Relaxed structures: CsHF2

In CsHF2, every Cs atom was replaced by Li or K. Each began in the structure of CsHF2, and the atoms and the lattice relaxed within its symmetry.

CsHF2 (R-3m), relaxed in PBEsol (our DFT code):
{"group": "R-3m", "cell": {"a": 4.599, "c": 15.028}, "sites": [["Cs", "3a", 0, 0, 0], ["F", "6c", 0, 0, 0.4239], ["H", "3b", 0, 0, 0.5]]}

CsHF2 (R-3m), relaxed in SCAN+rVV10 (VASP):
{"group": "R-3m", "cell": {"a": 4.591, "c": 14.888}, "sites": [["Cs", "3a", 0, 0, 0], ["F", "6c", 0, 0, 0.4236], ["H", "3b", 0, 0, 0.5]]}

CsHF2 (R-3m), relaxed in r2SCAN+rVV10+SOC (our DFT code):
{"group": "R-3m", "cell": {"a": 4.607, "c": 14.883}, "sites": [["Cs", "3a", 0, 0, 0], ["F", "6c", 0, 0, 0.4237], ["H", "3b", 0, 0, 0.5]]}

CsHF2 (R-3m), relaxed in vdW-DF (SIESTA):
{"group": "R-3m", "cell": {"a": 4.743, "c": 14.763}, "sites": [["Cs", "3a", 0, 0, 0], ["F", "6c", 0, 0, 0.4215], ["H", "3b", 0, 0, 0.5]]}

LiHF2 (R-3m), relaxed in r2SCAN (our DFT code):
{"group": "R-3m", "cell": {"a": 2.959, "c": 13.106}, "sites": [["F", "6c", 0, 0, 0.4134], ["H", "3b", 0, 0, 0.5], ["Li", "3a", 0, 0, 0]]}

LiHF2 (R-3m), relaxed in SCAN+rVV10 (VASP):
{"group": "R-3m", "cell": {"a": 2.912, "c": 13.08}, "sites": [["F", "6c", 0, 0, 0.4132], ["H", "3b", 0, 0, 0.5], ["Li", "3a", 0, 0, 0]]}

KHF2 (R-3m), relaxed in SCAN+rVV10 (VASP):
{"group": "R-3m", "cell": {"a": 3.997, "c": 14.312}, "sites": [["F", "6c", 0, 0, 0.4206], ["H", "3b", 0, 0, 0.5], ["K", "3a", 0, 0, 0]]}

KHF2 (R-3m), relaxed in r2SCAN+rVV10+SOC (our DFT code):
{"group": "R-3m", "cell": {"a": 4.02, "c": 14.293}, "sites": [["F", "6c", 0, 0, 0.4206], ["H", "3b", 0, 0, 0.5], ["K", "3a", 0, 0, 0]]}

KHF2 (R-3m), relaxed in vdW-DF (SIESTA):
{"group": "R-3m", "cell": {"a": 4.143, "c": 14.564}, "sites": [["F", "6c", 0, 0, 0.4204], ["H", "3b", 0, 0, 0.5], ["K", "3a", 0, 0, 0]]}
